Computed properties of ZrNi8 (I4/mmm)

ZrNi8 was built from TaIr8 (I4/mmm) by replacing Ta by Zr, then replacing Ir by Ni.

The geometry is from r2SCAN (VASP, 450 eV cutoff) under symmetry constraints. Single-point runs followed with PBEsol+SOC (VASP). Values from PBEsol (VASP) and the machine-learned potential PET-OMat-S follow a separate relaxation.

Computing times, on virtual CPUs of a shared Intel Xeon server
Method | k-points | One run
r2SCAN (VASP) | 8×8×8 | not given
PBEsol (VASP) | 8×8×8 | not given
PBEsol+SOC (VASP) | 8×8×8 | not given
PET-OMat-S | n/a | under 1 s on 1 CPU
PBEsol+DMFT (w2dynamics) | 10×10×10 | 15 min on 8 CPUs
One run is the wall time to compute the 9-atom cell from scratch, at fixed geometry with those k-points, plus any analysis of its bands, orbitals and charges, which differs between methods. DMFT's k-points and times are for primitive cells, which can have fewer atoms, and one run covers its bands and all the iterations of its loop.

r2SCAN tends to overstate a metal's moments. The density of states is a broadened average over interpolated bands, and can be 20% or more from the value at the Fermi level itself. The spins were started parallel, and another order may lie lower.

The crystal is tetragonal (I4/mmm). Its primitive cell in extended XYZ format, in Å:
9
Lattice="-3.8057 3.8057 1.7963 3.8057 -3.8057 1.7963 3.8057 3.8057 -1.7963" pbc="T T T"
Zr 0 0 0
Ni 2.477 2.477 0
Ni 1.328 1.328 1.796
Ni 1.328 -1.328 1.796
Ni -1.328 1.328 1.796
Ni 2.592 0 0
Ni 5.019 0 0
Ni 0 2.592 0
Ni 0 5.019 0

At 0 K, PET-OMat-S finds no imaginary vibration in a supercell of 72 atoms.

Property | r2SCAN | PBEsol | PBEsol+SOC | PET-OMat-S
Formation energy (eV/atom) | −0.134 | −0.168 | n/a | −0.163
Spin moment per atom (μB) | 0.36 | 0.19 | 0.20 | n/a
Volume per atom (Å³) | 11.56 | 11.37 | n/a | 11.79
Bulk modulus (GPa) | n/a | n/a | n/a | 184
Density of states at E_F (states/eV per atom) | 0.98 | 1.34 | 1.35 | n/a

It has no band gap in r2SCAN, and the states at the Fermi level are mainly Ni d. Dynamical mean-field theory (PBEsol+DMFT in w2dynamics; U = 8.5 eV and J = 0.93 eV on Ni d) describes the paramagnet at 600 K. Such results depend on U and J. The paramagnet is a Fermi liquid. It has a mass enhancement of 1.9 and no large unscreened d moment.